Relaxed structures: Ge2STe

Biaxial strain was applied to Ge2STe in the (001) plane. Positive strain is tensile. Indices refer to the conventional cell of the ordered crystal (Pm). The atoms and the rest of the lattice relaxed, so that the only stress is the imposed one.

Ge2STe (Pm), -1% biaxial strain in the (001) plane, relaxed in PBEsol (VASP):
{"group": "Pm", "cell": {"a": 4.133, "b": 3.924, "c": 5.82, "beta": 92.81}, "sites": [["Ge", "1a", 0.0216, 0, 0.0414], ["Ge", "1b", 0.4596, 0.5, 0.4798], ["S", "1a", 0.0688, 0, 0.4598], ["Te", "1b", 0.5341, 0.5, 0.977]]}

Ge2STe (Pm), -1% biaxial strain in the (001) plane, relaxed in PBE (CP2K):
{"group": "Pm", "cell": {"a": 4.314, "b": 3.986, "c": 5.981, "beta": 95.38}, "sites": [["Ge", "1a", 0.0062, 0, 0.0399], ["Ge", "1b", 0.4577, 0.5, 0.4825], ["S", "1a", 0.0845, 0, 0.4526], ["Te", "1b", 0.5355, 0.5, 0.9831]]}

Ge2STe (Pm), +1% biaxial strain in the (001) plane, relaxed in PBEsol (VASP):
{"group": "Pm", "cell": {"a": 4.217, "b": 4.003, "c": 5.821, "beta": 94.65}, "sites": [["Ge", "1a", 0.0129, 0, 0.038], ["Ge", "1b", 0.4564, 0.5, 0.4811], ["S", "1a", 0.0823, 0, 0.4556], ["Te", "1b", 0.5324, 0.5, 0.9833]]}

Ge2STe (Pm), +1% biaxial strain in the (001) plane, relaxed in PBE (CP2K):
{"group": "Pm", "cell": {"a": 4.403, "b": 4.067, "c": 5.98, "beta": 96.76}, "sites": [["Ge", "1a", 0.997, 0, 0.0374], ["Ge", "1b", 0.4548, 0.5, 0.483], ["S", "1a", 0.0949, 0, 0.4497], ["Te", "1b", 0.5372, 0.5, 0.988]]}

Ge2STe (Pm), +2% biaxial strain in the (001) plane, relaxed in PBEsol (VASP):
{"group": "Pm", "cell": {"a": 4.259, "b": 4.043, "c": 5.827, "beta": 95.87}, "sites": [["Ge", "1a", 0.006, 0, 0.0367], ["Ge", "1b", 0.457, 0.5, 0.4818], ["S", "1a", 0.0908, 0, 0.4533], ["Te", "1b", 0.5302, 0.5, 0.9861]]}

Ge2STe (Pm), +2% biaxial strain in the (001) plane, relaxed in PBE (GPAW):
{"group": "Pm", "cell": {"a": 4.438, "b": 4.087, "c": 6.001, "beta": 96.9}, "sites": [["Ge", "1a", 0.9891, 0, 0.0404], ["Ge", "1b", 0.4541, 0.5, 0.4735], ["S", "1a", 0.104, 0, 0.4464], ["Te", "1b", 0.5367, 0.5, 0.9977]]}

Ge2STe (Pm), +2% biaxial strain in the (001) plane, other dimensions held, relaxed in PBEsol (VASP):
{"group": "Pm", "cell": {"a": 4.258, "b": 4.043, "c": 5.82, "beta": 93.77}, "sites": [["Ge", "1a", 0.0145, 0, 0.0385], ["Ge", "1b", 0.4485, 0.5, 0.4789], ["S", "1a", 0.0814, 0, 0.4559], ["Te", "1b", 0.5396, 0.5, 0.9847]]}

Ge2STe (Pm), +2% biaxial strain in the (001) plane, other dimensions held, relaxed in PBE (CP2K):
{"group": "Pm", "cell": {"a": 4.446, "b": 4.107, "c": 5.982, "beta": 96.19}, "sites": [["Ge", "1a", 0.9964, 0, 0.0379], ["Ge", "1b", 0.4488, 0.5, 0.4802], ["S", "1a", 0.0955, 0, 0.4492], ["Te", "1b", 0.5434, 0.5, 0.9906]]}
